Hexagonal GdHgGa from first principles

GdHgGa was modelled from GdZnGa (P63/mmc) by replacing Zn by Hg.

Method
We optimised the atoms and lattice with plane-wave PBEsol in VASP, keeping the symmetry. We then ran SCAN+rVV10 (VASP) on the result. For comparison we relaxed it with the machine-learned potential SevenNet-l3i5 and r2SCAN (VASP).

Computing times, on virtual CPUs of a shared Intel Xeon server
Method | k-points | One run
PBEsol (VASP) | 9×9×5 | 4.1 min on 16 CPUs
r2SCAN (VASP) | 9×9×5 | 9.7 min on 16 CPUs
SCAN+rVV10 (VASP) | 9×9×5 | 19 min on 6 CPUs
SevenNet-l3i5 | n/a | under 1 s on 1 CPU
One run is the wall time to compute the 6-atom cell from scratch, at fixed geometry with those k-points, plus any analysis of its bands, orbitals and charges, which differs between methods.

A machine-learned potential finds that this structure, once disturbed, distorts and gains at least 17 meV per atom. PBEsol: Without U the 4f levels lie too near the Fermi level. r2SCAN: Without U the 4f levels lie too near the Fermi level. SCAN+rVV10: Without U the 4f levels lie too near the Fermi level. SCAN+rVV10 is the meta-GGA SCAN with nonlocal correlation for dispersion forces. The density of states is a broadened average over interpolated bands, and can be 20% or more from the value at the Fermi level itself. The spins were started parallel, and another order may lie lower.

Structure
The crystal is hexagonal (P63/mmc). Its primitive cell in extended XYZ format, in Å:
6
Lattice="4.6123 0 0 -2.3062 3.9944 0 0 0 7.1319" pbc="T T T"
Hg 0 2.663 1.783
Hg 2.306 1.331 5.349
Ga 0 2.663 5.349
Ga 2.306 1.331 1.783
Gd 0 0 0
Gd 0 0 3.566

Properties
Formation energy (eV/atom): PBEsol gives −0.601, SevenNet-l3i5 gives −0.527, r2SCAN gives −0.560
Spin moment per atom (μB): PBEsol gives 2.46, r2SCAN gives 2.51, SCAN+rVV10 gives 2.52
Volume per atom (Å³): PBEsol gives 21.90, SevenNet-l3i5 gives 23.11, r2SCAN gives 22.58
Bulk modulus (GPa): SevenNet-l3i5 gives 66
Density of states at E_F (states/eV per atom): PBEsol gives 0.60, r2SCAN gives 0.39, SCAN+rVV10 gives 0.36

It has no band gap in PBEsol, and the states at the Fermi level are mainly Gd f and Gd d.

Stability
At 0 K, SevenNet-l3i5 finds it unstable, with imaginary vibration at the zone centre (down to 74i cm⁻¹).